Relaxed structures: HfSbSe4

Sheets with different numbers of (100) layers were taken from layered HfSbSe4, stacked as in the bulk. Indices refer to the conventional cell of the ordered crystal (C2/m). Each sheet stands free in vacuum, and its atoms and in-plane lattice relaxed.

HfSbSe4 (C2/m), relaxed in optB88-vdW (CP2K):
{"group": "C2/m", "cell": {"a": 13.981, "b": 3.846, "c": 6.907, "beta": 119.14}, "sites": [["Hf", "2a", 0, 0, 0], ["Sb", "2d", 0, 0.5, 0.5], ["Se", "4i", 0.1278, 0.5, 0.9702], ["Se", "4i", 0.1335, 0, 0.445]]}

A sheet of HfSbSe4 (C2/m), 1 layer, relaxed in r2SCAN+D3(BJ) (our DFT code):
6
Lattice="6.7541 0 0 0 3.7854 0 0 0 16.2665" pbc="T T F"
Se 4.592 0 6.547
Se 1.095 1.893 6.587
Hf 0 0 8.133
Sb 3.377 1.893 8.133
Se 2.162 0 9.719
Se 5.66 1.893 9.68

A sheet of HfSbSe4 (C2/m), 1 layer, relaxed in rVV10 (our DFT code):
6
Lattice="6.8698 0 0 0 3.8391 0 0 0 16.2665" pbc="T T F"
Se 4.695 0 6.507
Se 1.092 1.92 6.553
Hf 0 0 8.133
Sb 3.435 1.92 8.133
Se 5.778 1.92 9.713
Se 2.175 0 9.759

A sheet of HfSbSe4 (C2/m), 1 layer, relaxed in optB88-vdW (CP2K):
6
Lattice="6.8457 0 0 0 3.8275 0 0 0 16.2665" pbc="T T F"
Se 4.695 0 6.504
Se 1.073 1.914 6.555
Hf 0 0 8.133
Sb 3.423 1.914 8.133
Se 5.773 1.914 9.711
Se 2.151 0 9.762

A sheet of HfSbSe4 (C2/m), 2 layers, relaxed in r2SCAN+D3(BJ) (our DFT code):
12
Lattice="6.7612 0 0 0 3.7737 0 0 0 22.285" pbc="T T F"
Se 4.641 0 6.458
Se 1.133 1.887 6.499
Sb 3.422 1.887 8.04
Hf 0.043 0 8.055
Se 2.209 0 9.645
Se 5.704 1.887 9.589
Se 1.247 1.887 12.64
Se 4.513 0 12.696
Sb 0.034 0 14.245
Hf 3.413 1.887 14.23
Se 2.323 0 15.786
Se 5.576 1.887 15.827

A sheet of HfSbSe4 (C2/m), 2 layers, relaxed in rVV10 (our DFT code):
12
Lattice="6.9015 0 0 0 3.8281 0 0 0 22.285" pbc="T T F"
Se 4.729 0 6.465
Se 1.107 1.914 6.506
Hf 0.016 0 8.086
Sb 3.471 1.914 8.091
Se 2.191 0 9.741
Se 5.818 1.914 9.659
Se 1.336 1.914 12.544
Se 4.611 0 12.626
Sb 0.056 0 14.194
Hf 3.512 1.914 14.199
Se 2.421 0 15.779
Se 5.7 1.914 15.82

A sheet of HfSbSe4 (C2/m), 2 layers, relaxed in optB88-vdW (CP2K):
12
Lattice="6.8716 0 0 0 3.8235 0 0 0 22.285" pbc="T T F"
Se 4.747 0 6.419
Se 1.102 1.912 6.469
Sb 3.474 1.912 8.042
Hf 0.034 0 8.052
Se 5.823 1.912 9.618
Se 2.19 0 9.689
Se 1.322 1.912 12.596
Se 4.561 0 12.667
Sb 0.039 0 14.243
Hf 3.478 1.912 14.233
Se 2.411 0 15.816
Se 5.637 1.912 15.866

A sheet of HfSbSe4 (C2/m), 4 layers, relaxed in r2SCAN+D3(BJ) (our DFT code):
24
Lattice="6.7613 0 0 0 3.7721 0 0 0 34.3221" pbc="T T F"
Se 4.654 0 6.294
Se 1.145 1.886 6.334
Hf 0.055 0 7.892
Sb 3.433 1.886 7.874
Se 5.716 1.886 9.425
Se 2.221 0 9.48
Se 4.56 0 12.53
Se 1.301 1.886 12.474
Sb 0.085 0 14.071
Hf 3.466 1.886 14.073
Se 2.373 0 15.614
Se 5.633 1.886 15.669
Se 4.735 0 18.653
Se 1.234 1.886 18.708
Hf 0.141 0 20.249
Sb 3.521 1.886 20.251
Se 2.306 0 21.848
Se 5.808 1.886 21.792
Se 1.385 1.886 24.842
Se 4.652 0 24.897
Sb 0.174 0 26.448
Hf 3.552 1.886 26.43
Se 2.462 0 27.988
Se 5.715 1.886 28.029

A sheet of HfSbSe4 (C2/m), 4 layers, relaxed in rVV10 (our DFT code):
24
Lattice="6.9217 0 0 0 3.8424 0 0 0 34.3221" pbc="T T F"
Se 4.779 0 6.463
Se 1.153 1.921 6.502
Hf 0.055 0 8.06
Sb 3.528 1.921 8.093
Se 5.882 1.921 9.643
Se 2.231 0 9.724
Se 1.377 1.921 12.499
Se 4.658 0 12.577
Sb 0.109 0 14.147
Hf 3.563 1.921 14.131
Se 2.471 0 15.706
Se 5.746 1.921 15.777
Se 4.868 0 18.545
Se 1.221 1.921 18.616
Hf 0.129 0 20.191
Sb 3.584 1.921 20.176
Se 5.956 1.921 21.745
Se 2.315 0 21.823
Se 1.462 1.921 24.599
Se 4.732 0 24.679
Sb 0.164 0 26.229
Hf 3.637 1.921 26.262
Se 2.539 0 27.82
Se 5.835 1.921 27.859

A sheet of HfSbSe4 (C2/m), 4 layers, relaxed in optB88-vdW (CP2K):
24
Lattice="6.891 0 0 0 3.8342 0 0 0 34.3221" pbc="T T F"
Se 4.769 0 6.326
Se 1.115 1.917 6.377
Hf 0.042 0 7.947
Sb 3.495 1.917 7.95
Se 5.852 1.917 9.516
Se 2.202 0 9.585
Se 4.6 0 12.537
Se 1.365 1.917 12.463
Sb 0.083 0 14.1
Hf 3.524 1.917 14.098
Se 2.454 0 15.666
Se 5.691 1.917 15.733
Se 4.876 0 18.589
Se 1.222 1.917 18.656
Hf 0.152 0 20.224
Sb 3.593 1.917 20.222
Se 5.967 1.917 21.785
Se 2.311 0 21.86
Se 1.474 1.917 24.737
Se 4.715 0 24.806
Sb 0.181 0 26.372
Hf 3.634 1.917 26.375
Se 2.562 0 27.945
Se 5.798 1.917 27.996
